Relaxed structures: CsK2InCl6

One point defect at a time was put into CsK2InCl6: In vacancy; K-on-Cs antisite; In interstitial. The perfect cell has 40 atoms. Its lattice was held, and the atoms relaxed.

CsK2InCl6 (R3), relaxed in r2SCAN+rVV10:
{"group": "R3", "cell": {"a": 7.668, "c": 19.735}, "sites": [["Cl", "9b", 0.0164, 0.284, 0.5537], ["Cl", "9b", 0.0202, 0.7491, 0.4039], ["Cs", "3a", 0, 0, 0.0002], ["In", "3a", 0, 0, 0.4833], ["K", "3a", 0, 0, 0.279], ["K", "3a", 0, 0, 0.7987]]}

A neutral In vacancy in CsK2InCl6 (R3), 40-atom cell, spin-polarized, relaxed in HSE06:
{"group": "R3", "cell": {"a": 15.488, "c": 20.377}, "sites": [["Cl", "9b", 0.005, 0.629, 0.5906], ["Cl", "9b", 0.0125, 0.8512, 0.4793], ["Cl", "9b", 0.0202, 0.351, 0.8001], ["Cl", "9b", 0.0309, 0.2214, 0.94], ["Cl", "9b", 0.0621, 0.8649, 0.7869], ["Cl", "9b", 0.0733, 0.8979, 0.5995], ["Cl", "9b", 0.1814, 0.7074, 0.783], ["Cl", "9b", 0.1858, 0.4791, 0.9387], ["Cs", "3a", 0, 0, 0.995], ["Cs", "9b", 0.1635, 0.3733, 0.2678], ["In", "9b", 0.1613, 0.343, 0.8576], ["K", "3a", 0, 0, 0.1998], ["K", "3a", 0, 0, 0.7057], ["K", "9b", 0.154, 0.8136, 0.0531], ["K", "9b", 0.1794, 0.8057, 0.519]]}

A neutral In vacancy in CsK2InCl6 (R3), 40-atom cell, spin-polarized, relaxed in PBEsol:
{"group": "R3", "cell": {"a": 15.31, "c": 19.989}, "sites": [["Cl", "9b", 0.0021, 0.6299, 0.5894], ["Cl", "9b", 0.0101, 0.8508, 0.4814], ["Cl", "9b", 0.0179, 0.351, 0.7988], ["Cl", "9b", 0.0308, 0.2197, 0.9398], ["Cl", "9b", 0.062, 0.8624, 0.7828], ["Cl", "9b", 0.0723, 0.8937, 0.6049], ["Cl", "9b", 0.185, 0.4796, 0.9407], ["Cl", "9b", 0.1853, 0.7072, 0.781], ["Cs", "3a", 0, 0, 0.9962], ["Cs", "9b", 0.1618, 0.3757, 0.2676], ["In", "9b", 0.1615, 0.3444, 0.8567], ["K", "3a", 0, 0, 0.2012], ["K", "3a", 0, 0, 0.7063], ["K", "9b", 0.151, 0.8113, 0.0533], ["K", "9b", 0.1781, 0.8056, 0.5182]]}

A neutral In vacancy in CsK2InCl6 (R3), 40-atom cell, spin-polarized, relaxed in r2SCAN:
{"group": "R3", "cell": {"a": 15.44, "c": 20.139}, "sites": [["Cl", "9b", 0.0002, 0.3136, 0.1329], ["Cl", "9b", 0.0077, 0.6311, 0.5904], ["Cl", "9b", 0.0115, 0.8507, 0.4781], ["Cl", "9b", 0.0283, 0.2255, 0.9427], ["Cl", "9b", 0.0648, 0.8713, 0.788], ["Cl", "9b", 0.0744, 0.897, 0.6013], ["Cl", "9b", 0.1807, 0.7083, 0.7806], ["Cl", "9b", 0.1838, 0.041, 0.2729], ["Cs", "3a", 0, 0, 0.9898], ["Cs", "9b", 0.1619, 0.3717, 0.2704], ["In", "9b", 0.1605, 0.3437, 0.8582], ["K", "3a", 0, 0, 0.1947], ["K", "3a", 0, 0, 0.7038], ["K", "9b", 0.1529, 0.8118, 0.054], ["K", "9b", 0.1806, 0.8068, 0.5168]]}

A neutral K-on-Cs antisite in CsK2InCl6 (R3), 40-atom cell, relaxed in HSE06:
{"group": "R3", "cell": {"a": 15.488, "c": 20.377}, "sites": [["Cl", "9b", 0.0064, 0.1329, 0.5949], ["Cl", "9b", 0.0073, 0.8661, 0.4499], ["Cl", "9b", 0.012, 0.3666, 0.4516], ["Cl", "9b", 0.026, 0.8216, 0.779], ["Cl", "9b", 0.0357, 0.6995, 0.9222], ["Cl", "9b", 0.0402, 0.197, 0.9269], ["Cl", "9b", 0.169, 0.4614, 0.9272], ["Cl", "9b", 0.1867, 0.708, 0.7769], ["Cs", "9b", 0.0004, 0.4986, 0.0033], ["In", "3a", 0, 0, 0.5172], ["In", "9b", 0.1663, 0.8329, 0.8484], ["K", "3a", 0, 0, 0.2043], ["K", "3a", 0, 0, 0.7197], ["K", "3a", 0, 0, 0.9972], ["K", "9b", 0.0055, 0.5052, 0.7192], ["K", "9b", 0.1678, 0.3373, 0.5421]]}

A neutral K-on-Cs antisite in CsK2InCl6 (R3), 40-atom cell, relaxed in PBEsol:
{"group": "R3", "cell": {"a": 15.31, "c": 19.989}, "sites": [["Cl", "9b", 0.007, 0.1341, 0.5967], ["Cl", "9b", 0.0089, 0.8655, 0.4493], ["Cl", "9b", 0.0119, 0.3647, 0.4506], ["Cl", "9b", 0.0247, 0.8197, 0.7771], ["Cl", "9b", 0.035, 0.6975, 0.9225], ["Cl", "9b", 0.0402, 0.196, 0.9273], ["Cl", "9b", 0.1696, 0.4626, 0.9286], ["Cl", "9b", 0.1853, 0.144, 0.1084], ["Cs", "9b", 0.0005, 0.498, 0.0039], ["In", "3a", 0, 0, 0.5176], ["In", "9b", 0.1668, 0.8327, 0.8479], ["K", "3a", 0, 0, 0.2048], ["K", "3a", 0, 0, 0.7207], ["K", "3a", 0, 0, 0.999], ["K", "9b", 0.0055, 0.5065, 0.7192], ["K", "9b", 0.1681, 0.3377, 0.5424]]}

A neutral K-on-Cs antisite in CsK2InCl6 (R3), 40-atom cell, relaxed in r2SCAN:
{"group": "R3", "cell": {"a": 15.44, "c": 20.139}, "sites": [["Cl", "9b", 0.0067, 0.8651, 0.4496], ["Cl", "9b", 0.0087, 0.1345, 0.5964], ["Cl", "9b", 0.0106, 0.3646, 0.4513], ["Cl", "9b", 0.0265, 0.8213, 0.7772], ["Cl", "9b", 0.0347, 0.6982, 0.9219], ["Cl", "9b", 0.0401, 0.196, 0.9271], ["Cl", "9b", 0.1706, 0.4624, 0.9285], ["Cl", "9b", 0.1862, 0.1446, 0.1086], ["Cs", "9b", 0.0004, 0.4981, 0.004], ["In", "3a", 0, 0, 0.5179], ["In", "9b", 0.1667, 0.8327, 0.8482], ["K", "3a", 0, 0, 0.2043], ["K", "3a", 0, 0, 0.721], ["K", "3a", 0, 0, 0.9999], ["K", "9b", 0.0059, 0.5067, 0.7194], ["K", "9b", 0.1681, 0.338, 0.5413]]}

A neutral K-on-Cs antisite in CsK2InCl6 (R3), 40-atom cell, relaxed in r2SCAN+rVV10:
{"group": "R3", "cell": {"a": 15.336, "c": 19.735}, "sites": [["Cl", "9b", 0.0063, 0.8643, 0.4489], ["Cl", "9b", 0.0086, 0.3618, 0.4509], ["Cl", "9b", 0.0117, 0.1363, 0.5985], ["Cl", "9b", 0.0272, 0.8206, 0.7745], ["Cl", "9b", 0.0336, 0.6968, 0.9217], ["Cl", "9b", 0.04, 0.195, 0.9271], ["Cl", "9b", 0.1727, 0.4635, 0.9303], ["Cl", "9b", 0.1843, 0.1421, 0.1065], ["Cs", "9b", 0.0002, 0.497, 0.0034], ["In", "3a", 0, 0, 0.5185], ["In", "9b", 0.1673, 0.8325, 0.8477], ["K", "3a", 0, 0, 0.0011], ["K", "3a", 0, 0, 0.2051], ["K", "3a", 0, 0, 0.724], ["K", "9b", 0.0066, 0.5087, 0.7207], ["K", "9b", 0.1685, 0.3388, 0.5412]]}

A neutral In interstitial in CsK2InCl6 (R3), 40-atom cell, spin-polarized, relaxed in HSE06:
41
Lattice="-7.7438 4.4709 -6.7922 7.7438 4.4709 -6.7922 0 -8.9418 -6.7922" pbc="T T T"
K -0.138 -0.262 -15.883
Cl -1.441 2.561 -15.887
Cl 2.762 -3.208 -15.317
Cl -2.426 -2.464 -15.196
Cs 3.6 2.209 -13.933
K -0.278 4.561 -13.662
Cl 0.527 -1.065 -12.772
Cl 5.467 -0.157 -12.457
Cl -6.664 -1.644 -12.352
Cs -0.016 -4.361 -12.115
K -3.698 -2.241 -12.012
Cl 0.812 2.297 -11.705
Cl -2.465 0.672 -11.583
Cl 1.254 6.622 -11.62
Cl 5.399 -5.134 -11.463
Cl -2.579 4.639 -11.384
K 3.865 -2.387 -11.284
In -0.176 0.162 -10.671
Cl -4.756 -4.319 -9.77
Cl -1.223 -2.014 -9.76
Cl -1.694 -6.428 -9.716
Cl 2.051 -0.436 -9.657
K 0.004 4.492 -9.666
Cl 2.481 -4.774 -9.573
K -3.727 2.408 -9.074
In 3.435 2.583 -9.129
Cl -5.783 0.134 -8.961
Cl 6.146 2.047 -8.912
Cl -0.722 1.521 -8.569
K -0.142 -4.323 -7.849
Cs 3.602 -1.786 -6.961
Cl -3.282 3.476 -5.972
Cl 2.39 2.122 -5.781
Cl 0.664 -2.403 -5.544
K -0.277 0.388 -4.962
Cl -3.45 0.084 -4.736
In -0.182 -4.43 -3.949
In -4.112 2.361 -3.855
In 3.801 2.15 -3.67
Cl 2.178 0.506 -2.686
Cs -0.248 0.169 -0.36

A neutral In interstitial in CsK2InCl6 (R3), 40-atom cell, spin-polarized, relaxed in PBEsol:
41
Lattice="-7.655 4.4196 -6.6631 7.655 4.4196 -6.6631 0 -8.8392 -6.6631" pbc="T T T"
K -0.12 -0.256 -15.604
Cl -1.456 2.51 -15.576
Cl 2.738 -3.183 -14.954
Cl -2.392 -2.446 -14.871
Cs 3.566 2.207 -13.658
K -0.282 4.504 -13.394
Cl 0.561 -1.062 -12.543
Cl 5.374 -0.144 -12.243
Cl -6.622 -1.685 -12.112
Cs -0.017 -4.309 -11.877
K -3.672 -2.209 -11.783
Cl 0.843 2.304 -11.46
Cl -2.437 0.684 -11.361
Cl 1.219 6.558 -11.379
Cl 5.378 -5.067 -11.256
Cl -2.523 4.556 -11.161
K 3.798 -2.368 -11.124
In -0.157 0.166 -10.454
Cl -4.68 -4.251 -9.554
Cl -1.203 -2.001 -9.555
Cl -1.629 -6.368 -9.531
Cl 2.082 -0.396 -9.454
Cl 2.445 -4.695 -9.41
K 0.011 4.455 -9.435
K -3.68 2.398 -8.911
In 3.306 2.556 -8.947
Cl -5.711 0.139 -8.781
Cl 6.015 1.949 -8.778
Cl -0.701 1.52 -8.343
K -0.123 -4.292 -7.674
Cs 3.558 -1.744 -6.817
Cl -3.223 3.434 -5.877
Cl 2.392 2.113 -5.756
Cl 0.656 -2.362 -5.426
K -0.285 0.428 -4.993
Cl -3.414 0.043 -4.611
In -0.223 -4.375 -3.84
In -4.056 2.327 -3.758
In 3.766 2.127 -3.615
Cl 2.119 0.488 -2.686
Cs -0.275 0.139 -0.421

A neutral In interstitial in CsK2InCl6 (R3), 40-atom cell, spin-polarized, relaxed in r2SCAN:
41
Lattice="-7.7202 4.4573 -6.7128 7.7202 4.4573 -6.7128 0 -8.9145 -6.7128" pbc="T T T"
K -0.101 -0.281 -15.727
Cl -1.45 2.513 -15.743
Cl 2.791 -3.108 -15.015
Cl -2.389 -2.476 -14.958
Cs 3.636 2.19 -13.703
K -0.3 4.573 -13.505
Cl 0.551 -1.054 -12.657
Cl 5.487 -0.314 -12.411
Cl -6.583 -1.616 -12.201
Cs -0.01 -4.365 -12.078
K -3.627 -2.24 -11.879
Cl 0.785 2.321 -11.594
Cl -2.46 0.682 -11.438
Cl 1.234 6.621 -11.438
Cl 5.402 -5.157 -11.327
K 3.763 -2.44 -11.268
Cl -2.527 4.573 -11.196
In -0.16 0.176 -10.552
Cl -4.715 -4.25 -9.651
Cl -1.647 -6.35 -9.626
Cl -1.18 -2.015 -9.648
Cl 2.101 -0.397 -9.584
Cl 2.472 -4.779 -9.484
K 0.06 4.475 -9.503
K -3.712 2.389 -8.964
Cl -5.77 0.103 -8.869
In 3.295 2.601 -8.936
Cl 5.93 2.024 -8.717
Cl -0.696 1.511 -8.406
K -0.083 -4.29 -7.785
Cs 3.578 -1.735 -6.876
Cl -3.283 3.457 -5.933
Cl 2.426 2.048 -5.756
Cl 0.595 -2.37 -5.465
K -0.302 0.454 -4.991
Cl -3.454 0.089 -4.606
In -0.203 -4.463 -3.912
In -4.097 2.385 -3.778
In 3.813 2.103 -3.605
Cl 2.157 0.483 -2.643
Cs -0.372 0.274 -0.415

A neutral In interstitial in CsK2InCl6 (R3), 40-atom cell, spin-polarized, relaxed in r2SCAN+rVV10:
41
Lattice="-7.668 4.4271 -6.5783 7.668 4.4271 -6.5783 0 -8.8543 -6.5783" pbc="T T T"
K -0.09 -0.253 -15.426
Cl -1.452 2.479 -15.406
Cl 2.821 -3.083 -14.614
Cl -2.339 -2.452 -14.612
K -0.287 4.549 -13.228
Cl 0.594 -1.064 -12.429
Cl 5.435 -0.377 -12.189
Cs -0.033 -4.342 -11.888
Cl -6.557 -1.653 -11.948
K -3.616 -2.215 -11.617
Cl 0.794 2.313 -11.381
K 3.581 -2.462 -11.254
Cl -2.428 0.674 -11.22
Cl 1.222 6.588 -11.18
Cl 5.371 -5.106 -11.113
Cl -2.491 4.529 -10.966
In -0.137 0.176 -10.34
Cl -1.601 -6.269 -9.437
Cl -4.676 -4.203 -9.398
Cl -1.154 -2.005 -9.436
Cl 2.13 -0.381 -9.401
Cl 2.462 -4.728 -9.289
K 0.076 4.453 -9.273
K -3.688 2.373 -8.783
Cl -5.695 0.075 -8.699
In 3.194 2.564 -8.737
Cl 5.806 1.951 -8.531
Cl -0.679 1.509 -8.183
K -0.057 -4.268 -7.621
Cs -3.968 -2.219 -6.817
Cs 3.535 -1.758 -6.739
Cl -3.285 3.471 -5.832
Cl 2.427 2.038 -5.684
Cl 0.541 -2.334 -5.342
K -0.292 0.502 -4.964
Cl -3.406 0.115 -4.492
In -0.241 -4.465 -3.813
In -4.059 2.39 -3.67
In 3.807 2.093 -3.523
Cl 2.143 0.479 -2.589
Cs -0.428 0.27 -0.471
